Relaxed structures: PbCd3Se2Te2

One point defect at a time was put into PbCd3Se2Te2: Te vacancy (next to 4 Cd); Se interstitial. The perfect cell has 32 atoms. Its lattice was held, and the atoms relaxed.

A neutral Te vacancy (next to 4 Cd) in PbCd3Se2Te2 (Pm), 32-atom cell, relaxed in HSE06:
31
Lattice="0 -9.1852 0 4.7714 4.5926 7.5699 -10.4512 0 8.1945" pbc="T T T"
Cd -0.075 -4.593 0.92
Te -1.428 -6.995 1.138
Te -1.428 -2.19 1.138
Cd -1.095 -7.004 4.028
Cd 2.445 -4.593 3.986
Cd -1.095 -2.181 4.028
Se 1.531 -2.141 4.542
Se 1.531 2.141 4.542
Te -2.456 -4.593 5.01
Te -2.677 0 5.031
Pb 0.539 -2.291 7.468
Pb 0.539 2.291 7.468
Pb -7.211 -6.883 7.763
Pb -7.211 -2.302 7.763
Cd -2.911 -4.593 7.89
Cd -2.937 0 7.891
Cd -10.372 0 8.216
Te -4.359 -6.891 8.813
Te -4.359 -2.294 8.813
Se -0.46 0 8.917
Se -0.483 -4.593 8.96
Se -7.945 0 9.307
Se -7.98 -4.593 9.443
Cd -0.69 -4.593 11.612
Cd -0.415 0 11.614
Cd -4.417 -1.923 11.701
Cd -4.417 1.923 11.701
Cd -7.071 0 11.931
Se -1.782 -2.206 12.305
Se -1.782 2.206 12.305
Te -5.261 -4.593 12.935

A neutral Te vacancy (next to 4 Cd) in PbCd3Se2Te2 (Pm), 32-atom cell, relaxed in PBEsol:
31
Lattice="0 -9.073 0 4.5089 4.5365 7.3659 -10.2575 0 8.2139" pbc="T T T"
Cd 0.004 0 0.006
Cd -0.15 -4.536 0.885
Cd -1.059 -6.936 3.906
Cd -1.059 -2.137 3.906
Cd -4.972 -4.536 4.121
Se 1.548 -2.096 4.469
Se 1.548 2.096 4.469
Te -2.286 -4.536 5.026
Te -2.571 0 5.043
Pb 0.201 -2.26 7.228
Pb 0.201 2.26 7.228
Pb -7.3 -6.82 7.657
Pb -7.3 -2.253 7.657
Cd -2.977 -4.536 7.876
Cd -3.013 0 7.873
Te 3.006 -2.381 8.455
Te 3.006 2.381 8.455
Te -4.452 -6.804 8.715
Te -4.452 -2.269 8.715
Se -0.537 0 8.823
Se -0.543 -4.536 8.863
Se -7.846 0 9.321
Se -7.869 -4.536 9.393
Cd -0.801 -4.536 11.484
Cd -4.48 -1.768 11.564
Cd -4.48 1.768 11.564
Cd -6.972 0 11.878
Cd -7.839 -4.536 12.095
Se -1.861 -2.161 12.127
Se -1.861 2.161 12.127
Te -5.115 -4.536 12.81

A neutral Te vacancy (next to 4 Cd) in PbCd3Se2Te2 (Pm), 32-atom cell, relaxed in r2SCAN:
31
Lattice="0 -9.1668 0 4.6597 4.5834 7.5101 -10.4054 0 8.2552" pbc="T T T"
Cd -0.121 -4.583 0.911
Cd -1.075 -7.008 3.99
Cd 2.446 -4.583 3.958
Cd -1.075 -2.159 3.99
Cd -5.094 -4.583 4.108
Se 1.551 -2.122 4.521
Se 1.551 2.122 4.521
Te -2.374 -4.583 5.045
Te -2.647 0 5.061
Pb 0.372 -2.289 7.401
Pb 0.372 2.289 7.401
Pb -7.283 -6.876 7.767
Pb -7.283 -2.291 7.767
Cd -2.957 -4.583 7.927
Cd -2.988 0 7.922
Cd -10.364 0 8.243
Te 3.187 -2.404 8.625
Te 3.187 2.404 8.625
Te -4.424 -6.877 8.821
Te -4.424 -2.29 8.821
Se -0.501 0 8.925
Se -0.524 -4.583 8.98
Se -7.947 0 9.372
Se -7.977 -4.583 9.481
Cd -0.776 -4.583 11.625
Cd -4.477 -1.805 11.71
Cd -4.477 1.805 11.71
Cd -7.065 0 11.968
Se -1.837 -2.182 12.282
Se -1.837 2.182 12.282
Te -5.213 -4.583 12.935

A neutral Se interstitial in PbCd3Se2Te2 (Pm), 32-atom cell, relaxed in HSE06:
33
Lattice="0 -9.1852 0 4.7714 4.5926 7.5699 -10.4512 0 8.1945" pbc="T T T"
Te -1.174 -6.874 0.953
Cd -1.172 -2.282 3.742
Cd -1.262 -6.92 3.757
Cd 2.492 -4.685 3.975
Cd 2.492 0 3.966
Cd -5.308 -9.097 4.291
Se 1.353 -2.334 4.58
Se 1.234 2.239 4.775
Te -2.53 -4.573 4.903
Te -2.541 -0.036 4.969
Pb -0.489 2.34 7.155
Pb 0.734 -2.513 7.462
Cd -3.224 -4.686 7.681
Pb -7.161 -6.936 7.869
Pb -7.222 -2.328 7.886
Cd -2.87 -0.217 7.863
Cd -10.223 -4.569 8.315
Cd -10.294 -0.09 8.393
Te 3.502 2.233 8.505
Se -0.359 -0.016 8.731
Se 1.006 -5.245 8.773
Te -4.279 2.141 8.838
Te -4.372 -2.367 8.897
Se -1.094 -4.085 9.261
Se -7.83 -4.663 9.481
Se -7.877 -0.027 9.49
Cd -0.409 0.105 11.389
Cd -4.042 2.313 11.722
Cd -4.058 -2.298 11.795
Se -1.511 -2.097 12.493
Se -1.507 2.295 12.465
Te -5.245 -4.61 13.022
Te -5.253 0.021 12.988

A neutral Se interstitial in PbCd3Se2Te2 (Pm), 32-atom cell, relaxed in PBEsol:
33
Lattice="0 -9.073 0 4.5089 4.5365 7.3659 -10.2575 0 8.2139" pbc="T T T"
Cd 0.085 -0.08 0.24
Cd -1.127 -2.243 3.592
Cd -1.27 -6.828 3.654
Cd -5.16 0.09 4.404
Se 1.351 -2.283 4.455
Se 1.178 2.244 4.722
Te -2.365 -4.486 4.924
Te -2.412 -0.058 4.938
Se -6.081 -6.578 5.017
Se -6.086 -2.288 4.974
Pb -0.632 2.302 7.041
Pb 0.331 -2.55 7.191
Cd -3.316 -4.677 7.618
Pb -7.303 -6.85 7.749
Pb -7.35 -2.29 7.755
Cd -2.88 -0.25 7.813
Te 3.206 -2.259 8.245
Te 3.14 2.181 8.196
Cd -10.064 -4.557 8.379
Se -0.381 -0.045 8.635
Se 0.79 -5.102 8.687
Te -4.468 -2.343 8.742
Te -4.381 2.05 8.677
Se -1.317 -3.948 9.242
Se -7.666 -4.599 9.461
Se -7.758 -0.022 9.477
Cd -0.483 0.106 11.244
Cd -4.062 2.279 11.481
Cd -4.074 -2.274 11.558
Cd -7.828 -4.629 12.117
Cd -7.833 0.058 12.115
Te -5.134 -4.561 12.911
Te -5.151 0.021 12.88

A neutral Se interstitial in PbCd3Se2Te2 (Pm), 32-atom cell, relaxed in r2SCAN:
33
Lattice="0 -9.1668 0 4.6597 4.5834 7.5101 -10.4054 0 8.2552" pbc="T T T"
Cd 0.117 -0.081 0.211
Cd -1.278 -6.904 3.73
Cd -1.153 -2.269 3.689
Cd -5.267 -9.064 4.375
Se 1.356 -2.316 4.545
Se 1.209 2.252 4.769
Te -2.467 -4.545 4.934
Se -6.212 -6.647 4.994
Se -6.211 -2.293 4.962
Te -2.496 -0.049 4.983
Pb -0.551 2.318 7.136
Pb 0.543 -2.552 7.381
Cd -3.292 -4.689 7.682
Pb -7.239 -6.927 7.87
Pb -7.314 -2.319 7.885
Cd -2.892 -0.24 7.875
Cd -10.192 -4.588 8.378
Te 3.415 -2.276 8.437
Te 3.355 2.211 8.402
Se -0.379 -0.038 8.734
Se 0.892 -5.225 8.793
Te -4.337 2.11 8.815
Te -4.446 -2.361 8.877
Se -1.218 -4.059 9.305
Se -7.801 -4.658 9.534
Se -7.872 -0.024 9.549
Cd -0.456 0.119 11.376
Cd -4.072 2.315 11.676
Cd -4.087 -2.288 11.75
Cd -7.939 -4.672 12.217
Cd -7.943 0.029 12.212
Te -5.223 -4.596 13.04
Te -5.237 0.027 13.002
